Crystal record: FeMoO4 (Cmcm)

FeMoO4 was modelled from CuMoO4 (Cmcm) by replacing Cu by Fe.

How was it computed?
We optimised the atoms and lattice with plane-wave r2SCAN in VASP, keeping the symmetry. For comparison we relaxed it with PBEsol (Quantum ESPRESSO) and the machine-learned potential PET-OMat-S.

Computing times, on virtual CPUs of a shared Intel Xeon server
Method | k-points | One run
r2SCAN (VASP) | 7×7×5 | not given
PBEsol (Quantum ESPRESSO) | 7×7×5 | 2.7 min on 16 CPUs
HSE06 (VASP) | 4×4×3 | not given
PET-OMat-S | n/a | under 1 s on 1 CPU
PBEsol+DMFT (w2dynamics) | 8×8×6 | not given
One run is the wall time to compute the 12-atom cell from scratch, at fixed geometry with those k-points, plus any analysis of its bands, orbitals and charges, which differs between methods. DMFT's k-points and times are for primitive cells, which can have fewer atoms, and one run covers its bands and all the iterations of its loop.

r2SCAN often misses the gap of magnetic compounds like this one. The density of states is a broadened average over interpolated bands, and can be 20% or more from the value at the Fermi level itself. The spins were started parallel, and another order may lie lower.

Where are the atoms?
Orthorhombic, Cmcm (No. 63), with a = 5.781 Å, b = 8.543 Å, c = 6.474 Å
O 8f (0, 0.232, 0.531), 8g (0.245, 0.025, 1/4)
Fe 4a (0, 0, 0)
Mo 4c (0, 0.646, 1/4)

What is known of its stability?
At 0 K, PET-OMat-S finds no imaginary vibration in a supercell of 48 atoms.

What does the calculation predict?
Property | r2SCAN | PBEsol | PET-OMat-S
Formation energy (eV/atom) | −1.920 | −1.684 | n/a
Spin moment per atom (μB) | 0.67 | 0.67 | n/a
Volume per atom (Å³) | 13.32 | 12.64 | 14.36
Bulk modulus (GPa) | n/a | n/a | 52
Density of states within 0.4 eV of E_F (states/eV per atom) | 0.21 | 0.45 | n/a

It has no band gap in r2SCAN, and the states at the Fermi level are mainly Fe d. Dynamical mean-field theory (PBEsol+DMFT in w2dynamics; U = 7.2 eV and J = 0.82 eV on Fe d; U = 3.7 eV and J = 0.53 eV on Mo d; a static U of 8 eV on O p) describes the paramagnet at 600 K. Such results depend on U and J, and a gap is typically 0.6 eV off. The paramagnet is an insulator, whose states are 94% Fe and Mo d just below the gap and 68% just above. It has a gap of about 1.5 eV and unscreened d moments of up to 3.8 μB.